Relaxed structures: MoCoGe

The crystal structure of MoCoGe at 6 GPa was changed from Pnma to P63/mmc or P63mc. The composition was held, and the atoms and the lattice relaxed at 6 GPa within each structure's symmetry.

MoCoGe (Pnma), at 6 GPa, relaxed in PBEsol (VASP):
{"group": "Pnma", "cell": {"a": 5.955, "b": 3.72, "c": 6.896}, "sites": [["Co", "4c", 0.1474, 0.25, 0.4428], ["Ge", "4c", 0.2323, 0.75, 0.623], ["Mo", "4c", 0.0263, 0.25, 0.8208]]}

MoCoGe (P63/mmc), at 6 GPa, relaxed in r2SCAN (VASP):
{"group": "P6_3/mmc", "cell": {"a": 4.109, "c": 5.271}, "sites": [["Co", "2c", "1/3", "2/3", 0.25], ["Ge", "2d", "1/3", "2/3", 0.75], ["Mo", "2a", 0, 0, 0]]}

MoCoGe (P63/mmc), at 6 GPa, relaxed in PBEsol (VASP):
{"group": "P6_3/mmc", "cell": {"a": 4.097, "c": 5.233}, "sites": [["Co", "2c", "1/3", "2/3", 0.25], ["Ge", "2d", "1/3", "2/3", 0.75], ["Mo", "2a", 0, 0, 0]]}

MoCoGe (P63mc), at 6 GPa, relaxed in r2SCAN (VASP):
{"group": "P6_3mc", "cell": {"a": 4.041, "c": 5.557}, "sites": [["Co", "2b", "1/3", "2/3", 0.1767], ["Ge", "2b", "1/3", "2/3", 0.7513], ["Mo", "2a", 0, 0, 0.0035]]}

MoCoGe (P63mc), at 6 GPa, relaxed in PBEsol (VASP):
{"group": "P6_3mc", "cell": {"a": 4.038, "c": 5.467}, "sites": [["Co", "2b", "1/3", "2/3", 0.1836], ["Ge", "2b", "1/3", "2/3", 0.7477], ["Mo", "2a", 0, 0, 0.0003]]}
